Crystal record: WGePt (Amm2)

This crystal was built from WGeSi (Amm2; itself made from WSi2 by substitution) by replacing Si by Pt.

How was it computed?
PBE: plane-wave DFT (VASP), gave the structure
r2SCAN: meta-GGA DFT (VASP), relaxed for itself

Computing times, on virtual CPUs of a shared server
Method | k-points | One run
PBE (VASP) | 3×7×7 | 3.9 min on 2 CPUs
r2SCAN (VASP) | 3×7×7 | 3.8 min on 2 CPUs
One run is the wall time to compute the 12-atom cell from scratch, at fixed geometry with those k-points, plus any analysis of its bands, orbitals and charges, which differs between methods.

The cell's proportions changed by 90% as it relaxed. A machine-learned potential finds that this structure, once disturbed, distorts and gains at least 103 meV per atom.

Where are the atoms?
The crystal is orthorhombic (Amm2). Its primitive cell in POSCAR format:
WGePt
1.0
0 7.7679 0
1.947 0 -6.393
-1.947 0 -6.393
Pt Ge W
4 4 4
Direct
0.7366 0.3444 0.3444
0 0.8348 0.8348
0.2634 0.3444 0.3444
0.5 0.1613 0.1613
0.7448 0.6666 0.6666
0 0.1504 0.1504
0.2552 0.6666 0.6666
0.5 0.8411 0.8411
0.752 0.999 0.999
0 0.4887 0.4887
0.248 0.999 0.999
0.5 0.5036 0.5036

What does the calculation predict?
Method | Formation energy (eV/atom) | Volume per atom (Å³)
PBE | 0.060 | 16.11
r2SCAN | 0.110 | 15.68

It has no band gap in PBE. The machine-learned potential SevenNet-0 has no result, as it relaxes the crystal to another structure.

What is known of its stability?
In PBE it is unstable against its elements.